Relaxed structures: HfGe

In HfGe, a fraction x of the Ge atoms was replaced by Si. Every composition used one cell of 8 atoms with 4 of these sites, and the atoms and the lattice relaxed.

HfGe (Pnma), relaxed in SCAN+rVV10 (VASP):
{"group": "Pnma", "cell": {"a": 6.874, "b": 3.88, "c": 5.278}, "sites": [["Ge", "4c", 0.0489, 0.25, 0.6553], ["Hf", "4c", 0.1767, 0.25, 0.1343]]}

Hf2SiGe (Pmn21), relaxed in SCAN+rVV10 (VASP):
{"group": "Pmn2_1", "cell": {"a": 3.818, "b": 6.846, "c": 5.238}, "sites": [["Ge", "2a", 0, 0.2048, 0.8519], ["Hf", "2a", 0, 0.0762, 0.3685], ["Hf", "2a", 0, 0.5707, 0.1294], ["Si", "2a", 0, 0.704, 0.6503]]}

HfSi (Pnma), relaxed in SCAN+rVV10 (VASP):
{"group": "Pnma", "cell": {"a": 6.831, "b": 3.744, "c": 5.202}, "sites": [["Hf", "4c", 0.175, 0.25, 0.1253], ["Si", "4c", 0.0437, 0.25, 0.6395]]}
